Computed properties of Li2MoBr6 (R-3)

The starting structure is a calculated one, made by putting other elements into a structure from the Materials Project or the Crystallography Open Database and relaxing it with the learned potential PET-OMat.

The geometry is from r2SCAN+rVV10 (our DFT code, 500 eV cutoff) under symmetry constraints. Single-point runs followed with PBEsol+SOC (VASP). Values from rVV10 (our DFT code) follow a separate relaxation.

Computing times, on virtual CPUs of a shared AMD EPYC server
Method | k-points | One run
r2SCAN+rVV10 (our DFT code) | 6×6×6 | 46 s on 2 CPUs
rVV10 (our DFT code) | 6×6×6 | 46 s on 1 CPU
PBEsol+SOC (VASP) | 6×6×6 | not given
r2SCAN (our DFT code) | 6×6×6 | 83 s on 1 CPU
TM (VASP) | 6×6×6 | not given
HSE06 (our DFT code) | 6×6×6 | 53 s on 8 CPUs
HSE12s (our DFT code) | 3×3×3 | 40 s on 2 CPUs
PBEsol+DMFT (w2dynamics) | 6×6×6 | not given
One run is the wall time to compute the 9-atom cell from scratch, at fixed geometry with those k-points, plus any analysis of its bands, orbitals and charges, which differs between methods. DMFT's k-points and times are for primitive cells, which can have fewer atoms, and one run covers its bands and all the iterations of its loop.

r2SCAN+rVV10 often misses the gap of magnetic compounds like this one. The formation energy's elemental references include the Br2 molecule. Bulk Li2MoBr6 was computed with parallel spins. At its relaxed geometry under rVV10, the lower of two antiparallel starts ends about 40 meV per magnetic atom higher, and no other order was tried.

{"space_group": "R-3 (No. 148, hexagonal axes)", "abc_angstrom": [6.567, 6.567, 18.156], "angles": [90, 90, 120], "sites": [["Li", "6c", 0, 0, 0.3322], ["Br", "18f", 0.0023, 0.3181, 0.0812], ["Mo", "3a", 0, 0, 0]]}

Method | Formation energy (eV/atom) | Spin moment per atom (μB) | Volume per atom (Å³) | Bulk modulus (GPa)
r2SCAN+rVV10 | −1.351 | 0.22 | 25.11 | n/a
rVV10 | −1.266 | 0.22 | 25.38 | 21
PBEsol+SOC | n/a | 0.22 | n/a | n/a

It has no band gap in r2SCAN+rVV10, and the states at the Fermi level are mainly Mo d and Br p. The hybrid HSE06 in the program VASP has no result, as it failed a test of convergence. Dynamical mean-field theory (PBEsol+DMFT in w2dynamics; U = 3.7 eV and J = 0.53 eV on Mo d; a static U of 3 eV on Br p) describes the paramagnet at 600 K. Such results depend on U and J, and some true Mott insulators stay metals. The paramagnet is a metal whose quasiparticles are damped, so its mass enhancement is rough. It has a mass enhancement of 3.2 and unscreened d moments of up to 1.9 μB.

At 0 K, r2SCAN+rVV10 finds no imaginary vibration at the zone centre.